Relaxed structures: ZrSiC2

In ZrSiC2, every Si atom was replaced by Mo or Hf. Each began in the structure of ZrSiC2, and the atoms and the lattice relaxed within its symmetry.

ZrSiC2 (R3m), relaxed in r2SCAN (our DFT code):
{"group": "R3m", "cell": {"a": 3.315, "c": 33.636}, "sites": [["C", "3a", 0, 0, 0.2595], ["C", "3a", 0, 0, 0.4994], ["C", "3a", 0, 0, 0.7395], ["C", "3a", 0, 0, 0.9994], ["Si", "3a", 0, 0, 0.6837], ["Si", "3a", 0, 0, 0.9426], ["Zr", "3a", 0, 0, 0.1922], ["Zr", "3a", 0, 0, 0.4338]]}

ZrSiC2 (R3m), relaxed in PBEsol (our DFT code):
{"group": "R3m", "cell": {"a": 3.294, "c": 33.537}, "sites": [["C", "3a", 0, 0, 0.0006], ["C", "3a", 0, 0, 0.2605], ["C", "3a", 0, 0, 0.5006], ["C", "3a", 0, 0, 0.7406], ["Si", "3a", 0, 0, 0.0577], ["Si", "3a", 0, 0, 0.3165], ["Zr", "3a", 0, 0, 0.5658], ["Zr", "3a", 0, 0, 0.8077]]}

ZrSiC2 (R3m), relaxed in TM (VASP):
{"group": "R3m", "cell": {"a": 3.295, "c": 33.605}, "sites": [["C", "3a", 0, 0, 0.2598], ["C", "3a", 0, 0, 0.4994], ["C", "3a", 0, 0, 0.739], ["C", "3a", 0, 0, 0.9994], ["Si", "3a", 0, 0, 0.6833], ["Si", "3a", 0, 0, 0.9425], ["Zr", "3a", 0, 0, 0.1926], ["Zr", "3a", 0, 0, 0.434]]}

ZrSiC2 (R3m), relaxed in r2SCAN+SOC (our DFT code):
{"group": "R3m", "cell": {"a": 3.315, "c": 33.635}, "sites": [["C", "3a", 0, 0, 0.2594], ["C", "3a", 0, 0, 0.4994], ["C", "3a", 0, 0, 0.7395], ["C", "3a", 0, 0, 0.9994], ["Si", "3a", 0, 0, 0.6837], ["Si", "3a", 0, 0, 0.9426], ["Zr", "3a", 0, 0, 0.1922], ["Zr", "3a", 0, 0, 0.4338]]}

ZrSiC2 (R3m), relaxed in HSE06 (our DFT code):
{"group": "R3m", "cell": {"a": 3.308, "c": 33.513}, "sites": [["C", "3a", 0, 0, 0.0005], ["C", "3a", 0, 0, 0.2603], ["C", "3a", 0, 0, 0.5006], ["C", "3a", 0, 0, 0.7407], ["Si", "3a", 0, 0, 0.0574], ["Si", "3a", 0, 0, 0.3163], ["Zr", "3a", 0, 0, 0.5662], ["Zr", "3a", 0, 0, 0.8079]]}

ZrSiC2 (R3m), relaxed in PBEsol0 (our DFT code):
{"group": "R3m", "cell": {"a": 3.29, "c": 33.364}, "sites": [["C", "3a", 0, 0, 0.2593], ["C", "3a", 0, 0, 0.4995], ["C", "3a", 0, 0, 0.7397], ["C", "3a", 0, 0, 0.9995], ["Si", "3a", 0, 0, 0.6836], ["Si", "3a", 0, 0, 0.9425], ["Zr", "3a", 0, 0, 0.1922], ["Zr", "3a", 0, 0, 0.4338]]}

ZrSiC2 (R3m), relaxed in WC (SIESTA):
{"group": "R3m", "cell": {"a": 3.314, "c": 33.658}, "sites": [["C", "3a", 0, 0, 0.259], ["C", "3a", 0, 0, 0.4995], ["C", "3a", 0, 0, 0.7399], ["C", "3a", 0, 0, 0.9994], ["Si", "3a", 0, 0, 0.6836], ["Si", "3a", 0, 0, 0.9421], ["Zr", "3a", 0, 0, 0.1921], ["Zr", "3a", 0, 0, 0.4344]]}

ZrMoC2 (R3m), relaxed in r2SCAN (our DFT code):
{"group": "R3m", "cell": {"a": 3.461, "c": 33.423}, "sites": [["C", "3a", 0, 0, 0.0012], ["C", "3a", 0, 0, 0.26], ["C", "3a", 0, 0, 0.4989], ["C", "3a", 0, 0, 0.7413], ["Mo", "3a", 0, 0, 0.683], ["Mo", "3a", 0, 0, 0.9401], ["Zr", "3a", 0, 0, 0.191], ["Zr", "3a", 0, 0, 0.4344]]}

ZrMoC2 (R3m), relaxed in PBEsol (our DFT code):
{"group": "R3m", "cell": {"a": 3.447, "c": 32.957}, "sites": [["C", "3a", 0, 0, 0.259], ["C", "3a", 0, 0, 0.5007], ["C", "3a", 0, 0, 0.7393], ["C", "3a", 0, 0, 0.9985], ["Mo", "3a", 0, 0, 0.0601], ["Mo", "3a", 0, 0, 0.3179], ["Zr", "3a", 0, 0, 0.5658], ["Zr", "3a", 0, 0, 0.8087]]}

ZrMoC2 (R3m), relaxed in r2SCAN+SOC (our DFT code):
{"group": "R3m", "cell": {"a": 3.46, "c": 33.431}, "sites": [["C", "3a", 0, 0, 0.0012], ["C", "3a", 0, 0, 0.2599], ["C", "3a", 0, 0, 0.4989], ["C", "3a", 0, 0, 0.7414], ["Mo", "3a", 0, 0, 0.6831], ["Mo", "3a", 0, 0, 0.9402], ["Zr", "3a", 0, 0, 0.191], ["Zr", "3a", 0, 0, 0.4344]]}

ZrMoC2 (R3m), relaxed in HSE06 (our DFT code):
{"group": "R3m", "cell": {"a": 3.443, "c": 33.226}, "sites": [["C", "3a", 0, 0, 0.0013], ["C", "3a", 0, 0, 0.2602], ["C", "3a", 0, 0, 0.4988], ["C", "3a", 0, 0, 0.741], ["Mo", "3a", 0, 0, 0.6829], ["Mo", "3a", 0, 0, 0.9404], ["Zr", "3a", 0, 0, 0.1911], ["Zr", "3a", 0, 0, 0.4343]]}

ZrHfC2 (R3m), relaxed in r2SCAN (our DFT code):
{"group": "R3m", "cell": {"a": 3.576, "c": 35.051}, "sites": [["C", "3a", 0, 0, 0.0001], ["C", "3a", 0, 0, 0.251], ["C", "3a", 0, 0, 0.5], ["C", "3a", 0, 0, 0.7491], ["Hf", "3a", 0, 0, 0.0621], ["Hf", "3a", 0, 0, 0.313], ["Zr", "3a", 0, 0, 0.5629], ["Zr", "3a", 0, 0, 0.812]]}

ZrHfC2 (R3m), relaxed in PBEsol (our DFT code):
{"group": "R3m", "cell": {"a": 3.55, "c": 34.795}, "sites": [["C", "3a", 0, 0, 0.2508], ["C", "3a", 0, 0, 0.5001], ["C", "3a", 0, 0, 0.7492], ["C", "3a", 0, 0, 0.9999], ["Hf", "3a", 0, 0, 0.687], ["Hf", "3a", 0, 0, 0.9378], ["Zr", "3a", 0, 0, 0.188], ["Zr", "3a", 0, 0, 0.4372]]}

ZrHfC2 (R3m), relaxed in TM (VASP):
{"group": "R3m", "cell": {"a": 3.56, "c": 34.896}, "sites": [["C", "3a", 0, 0, 0.2511], ["C", "3a", 0, 0, 0.5], ["C", "3a", 0, 0, 0.7489], ["C", "3a", 0, 0, 0], ["Hf", "3a", 0, 0, 0.6869], ["Hf", "3a", 0, 0, 0.938], ["Zr", "3a", 0, 0, 0.1881], ["Zr", "3a", 0, 0, 0.4371]]}

ZrHfC2 (R3m), relaxed in r2SCAN+SOC (our DFT code):
{"group": "R3m", "cell": {"a": 3.573, "c": 35.031}, "sites": [["C", "3a", 0, 0, 0], ["C", "3a", 0, 0, 0.251], ["C", "3a", 0, 0, 0.5], ["C", "3a", 0, 0, 0.749], ["Hf", "3a", 0, 0, 0.062], ["Hf", "3a", 0, 0, 0.313], ["Zr", "3a", 0, 0, 0.5629], ["Zr", "3a", 0, 0, 0.812]]}

ZrHfC2 (R3m), relaxed in HSE06 (our DFT code):
{"group": "R3m", "cell": {"a": 3.572, "c": 35.014}, "sites": [["C", "3a", 0, 0, 0.2506], ["C", "3a", 0, 0, 0.5001], ["C", "3a", 0, 0, 0.7494], ["C", "3a", 0, 0, 0.9999], ["Hf", "3a", 0, 0, 0.6872], ["Hf", "3a", 0, 0, 0.9377], ["Zr", "3a", 0, 0, 0.1878], ["Zr", "3a", 0, 0, 0.4373]]}

ZrHfC2 (R3m), relaxed in PBEsol0 (our DFT code):
{"group": "R3m", "cell": {"a": 3.554, "c": 34.781}, "sites": [["C", "3a", 0, 0, 0.2507], ["C", "3a", 0, 0, 0.5001], ["C", "3a", 0, 0, 0.7494], ["C", "3a", 0, 0, 0], ["Hf", "3a", 0, 0, 0.6871], ["Hf", "3a", 0, 0, 0.9377], ["Zr", "3a", 0, 0, 0.1878], ["Zr", "3a", 0, 0, 0.4372]]}

ZrHfC2 (R3m), relaxed in WC (SIESTA):
{"group": "R3m", "cell": {"a": 3.558, "c": 34.876}, "sites": [["C", "3a", 0, 0, 0.0001], ["C", "3a", 0, 0, 0.2509], ["C", "3a", 0, 0, 0.4999], ["C", "3a", 0, 0, 0.7491], ["Hf", "3a", 0, 0, 0.0622], ["Hf", "3a", 0, 0, 0.313], ["Zr", "3a", 0, 0, 0.5628], ["Zr", "3a", 0, 0, 0.812]]}
